Relaxed structures: TaNbN2

Films of TaNbN2 with (11-20) faces were cut to different thicknesses. Each has the bulk's composition, and bare surfaces. The in-plane lattice was held at the bulk's, and all atoms relaxed.

The (11-20) surface of TaNbN2 (P-6m2), 4.4 Å film, relaxed in PBEsol:
12
Lattice="5.5343 0 0 0 5.1117 0 0 0 15.9516" pbc="T T F"
N 1.377 2.546 6.526
N 4.158 2.546 6.526
Ta 0 1.125 6.628
Nb 2.767 3.997 6.646
N 1.361 0.012 7.976
N 4.173 0.012 7.976
Nb 2.767 1.564 7.976
Ta 0 3.542 7.976
Ta 0 1.125 9.323
Nb 2.767 3.997 9.305
N 1.377 2.546 9.426
N 4.158 2.546 9.426

The (11-20) surface of TaNbN2 (P-6m2), 5.9 Å film, relaxed in PBEsol:
16
Lattice="5.5343 0 0 0 5.1117 0 0 0 17.4274" pbc="T T F"
N 1.381 2.543 6.536
N 4.153 2.543 6.536
Ta 0 1.112 6.626
Nb 2.767 4.016 6.618
N 1.37 0.003 7.944
N 4.165 0.003 7.944
Nb 2.767 1.609 7.948
Ta 0 3.505 7.938
Ta 0 0.949 9.489
N 1.37 2.559 9.483
N 4.165 2.559 9.483
Nb 2.767 4.165 9.48
Nb 2.767 1.46 10.81
Ta 0 3.668 10.801
N 1.381 5.099 10.892
N 4.153 5.099 10.892

The (11-20) surface of TaNbN2 (P-6m2), 7.4 Å film, relaxed in PBEsol:
20
Lattice="5.5343 0 0 0 5.1117 0 0 0 18.9032" pbc="T T F"
N 1.379 2.543 6.522
N 4.155 2.543 6.522
Ta 0 1.1 6.6
Nb 2.767 4.027 6.6
Nb 2.767 1.624 7.938
Ta 0 3.481 7.942
N 1.372 0.001 7.963
N 4.163 0.001 7.963
Ta 0 0.886 9.452
N 1.364 2.566 9.452
N 4.17 2.566 9.452
Nb 2.767 4.237 9.452
N 1.372 0.001 10.94
N 4.163 0.001 10.94
Nb 2.767 1.624 10.965
Ta 0 3.481 10.961
Ta 0 1.1 12.303
Nb 2.767 4.027 12.304
N 1.379 2.543 12.381
N 4.155 2.543 12.381

The (11-20) surface of TaNbN2 (P-6m2), 8.9 Å film, relaxed in PBEsol:
24
Lattice="5.5343 0 0 0 5.1117 0 0 0 20.379" pbc="T T F"
N 1.379 2.543 6.52
N 4.156 2.543 6.52
Ta 0 1.096 6.613
Nb 2.767 4.025 6.608
Nb 2.767 1.62 7.932
Ta 0 3.484 7.932
N 1.373 0 7.963
N 4.161 0 7.963
Ta 0 0.892 9.454
N 1.369 2.564 9.462
N 4.165 2.564 9.462
Nb 2.767 4.229 9.454
N 1.369 0.008 10.917
N 4.165 0.008 10.917
Nb 2.767 1.673 10.925
Ta 0 3.447 10.925
Ta 0 0.928 12.447
N 1.373 2.555 12.416
N 4.161 2.555 12.416
Nb 2.767 4.176 12.447
Nb 2.767 1.469 13.771
Ta 0 3.652 13.766
N 1.379 5.099 13.859
N 4.156 5.099 13.859
